CoIrAgAl3 (I4/mmm)

CoIrAgAl3 was modelled from Co2AgAl3 (P4/mmm) by replacing 50% of the Co by Ni in an ordered pattern, then rearranging the Co and Ni atoms into a pattern of space group I4/mmm, then replacing Ni by Ir.

We optimised the atoms and lattice with plane-wave r2SCAN in our DFT code, keeping the symmetry. We then ran the hybrid HSE06 (our DFT code) on the result. For comparison we relaxed it with PBEsol (our DFT code).

Computing times, on virtual CPUs of a shared AMD EPYC server
Method | k-points | One run
r2SCAN (our DFT code) | 8×8×8 | 95 s on 1 CPU
r2SCAN (VASP) | 8×8×8 | not given
PBEsol (our DFT code) | 8×8×8 | 63 s on 1 CPU
r2SCAN (our DFT code, second run) | 8×8×8 | 56 s on 1 CPU
HSE06 (our DFT code) | 8×8×8 | 65 s on 16 CPUs
PBEsol+DMFT (w2dynamics) | 8×8×8 | not given
One run is the wall time to compute the 12-atom cell from scratch, at fixed geometry with those k-points, plus any analysis of its bands, orbitals and charges, which differs between methods. DMFT's k-points and times are for primitive cells, which can have fewer atoms, and one run covers its bands and all the iterations of its loop.

The properties listed below are for a state with no moment on Co. HSE06 tends to make a metal's bands too wide and its moments too large, so a GGA is often nearer to measurement. The density of states is a broadened average over interpolated bands, and can be 20% or more from the value at the Fermi level itself.

The crystal is tetragonal (I4/mmm). Its primitive cell in POSCAR format:
CoIrAgAl3
1.0
-2.8569 2.8569 0
-2.8569 -2.8569 0
2.8569 0 10.1657
Al Co Ir Ag
6 2 2 2
Direct
0.25 0.75 0.5
0.75 0.25 0.5
0.1003 0.6003 0.2006
0.6003 0.1003 0.2006
0.3997 0.8997 0.7994
0.8997 0.3997 0.7994
0.1737 0.1737 0.3475
0.3263 0.3263 0.6525
0.6733 0.6733 0.3467
0.8267 0.8267 0.6533
0.0073 0.0073 0.0146
0.4927 0.4927 0.9854

At 0 K, PBEsol finds no imaginary vibration at the zone centre.

Property | Method and value
Formation energy (eV/atom) | r2SCAN gives −0.521, PBEsol gives −0.530
Volume per atom (Å³) | r2SCAN gives 13.83, PBEsol gives 13.65
Bulk modulus (GPa) | PBEsol gives 154
Density of states within 0.4 eV of E_F (states/eV per atom) | r2SCAN gives 0.33, HSE06 gives 0.21, PBEsol gives 0.38
Shear modulus (GPa) | PBEsol gives 57
Debye temperature from elasticity (K) | PBEsol gives 355

It has no band gap in r2SCAN. It has none in HSE06 either. Dynamical mean-field theory (PBEsol+DMFT in w2dynamics; U = 7.3 eV and J = 0.88 eV on Co d) describes the paramagnet at 600 K. Such results depend on U and J. The paramagnet is a Fermi liquid. It has a mass enhancement of 1.3 and no large unscreened d moment.